Relaxed structures: Sr2NbTiO6

Superlattices of Sr2NbTiO6 and Ba2NbTiO6 were built with (001) interfaces. Each has n planes of Sr and then n of Ba, and n was varied. Indices refer to the conventional cell of the ordered crystal (P4/mmm). Each stands free: its atoms and lattice relaxed, so the two kinds of layer share one in-plane lattice. The two pure crystals are given unstrained, in the same structure.

Ba2NbTiO6 (P4/mmm), relaxed in PBEsol (VASP):
{"group": "P4/mmm", "cell": {"a": 4.038, "c": 8.066}, "sites": [["Ba", "2h", 0.5, 0.5, 0.2599], ["Nb", "1a", 0, 0, 0], ["O", "2e", 0, 0.5, 0.5], ["O", "2f", 0, 0.5, 0], ["O", "2g", 0, 0, 0.25], ["Ti", "1b", 0, 0, 0.5]]}
